Relaxed structures: HfC

One point defect at a time was put into HfC: C vacancy (site 2 of 2); Hf vacancy (site 1 of 2). The perfect cell has 32 atoms. Its lattice was held, and the atoms relaxed.

HfC (P63mc), relaxed in PBE (GPAW):
{"group": "P6_3mc", "cell": {"a": 3.679, "c": 10.799}, "sites": [["C", "2a", 0, 0, 0.0098], ["C", "2b", "1/3", "2/3", 0.7539], ["Hf", "2a", 0, 0, 0.3048], ["Hf", "2b", "1/3", "2/3", 0.5555]]}

A neutral C vacancy (site 2 of 2) in HfC (P63mc), 32-atom cell, spin-polarized, relaxed in PBE (GPAW):
{"group": "P3m1", "cell": {"a": 7.358, "c": 10.799}, "sites": [["C", "1a", 0, 0, 0.2489], ["C", "1b", "1/3", "2/3", 0.9765], ["C", "1c", "2/3", "1/3", 0.7461], ["C", "3d", 0.0078, 0.5039, 0.2505], ["C", "3d", 0.1652, 0.3303, 0.7437], ["C", "3d", 0.3339, 0.1669, 0.9937], ["C", "3d", 0.3398, 0.1699, 0.4818], ["Hf", "1a", 0, 0, 0.4449], ["Hf", "1b", "1/3", "2/3", 0.1852], ["Hf", "1b", "1/3", "2/3", 0.7118], ["Hf", "1c", "2/3", "1/3", 0.9468], ["Hf", "3d", 0.0076, 0.5038, 0.4462], ["Hf", "3d", 0.1637, 0.3273, 0.9442], ["Hf", "3d", 0.3336, 0.1668, 0.2], ["Hf", "3d", 0.3361, 0.1681, 0.6925]]}

A neutral Hf vacancy (site 1 of 2) in HfC (P63mc), 32-atom cell, spin-polarized, relaxed in PBE (GPAW):
{"group": "P3m1", "cell": {"a": 7.358, "c": 10.799}, "sites": [["C", "1a", 0, 0, 0.7251], ["C", "1b", "1/3", "2/3", 0.2492], ["C", "1c", "2/3", "1/3", 0.4843], ["C", "1c", "2/3", "1/3", 0.9957], ["C", "3d", 0.1673, 0.3346, 0.4947], ["C", "3d", 0.1768, 0.3537, 0.989], ["C", "3d", 0.3308, 0.1654, 0.2484], ["C", "3d", 0.5029, 0.0057, 0.7448], ["Hf", "1b", "1/3", "2/3", 0.4469], ["Hf", "1c", "2/3", "1/3", 0.1991], ["Hf", "1c", "2/3", "1/3", 0.6907], ["Hf", "3d", 0.1669, 0.3339, 0.1919], ["Hf", "3d", 0.169, 0.3379, 0.6994], ["Hf", "3d", 0.3312, 0.1656, 0.4464], ["Hf", "3d", 0.503, 0.0059, 0.9431]]}
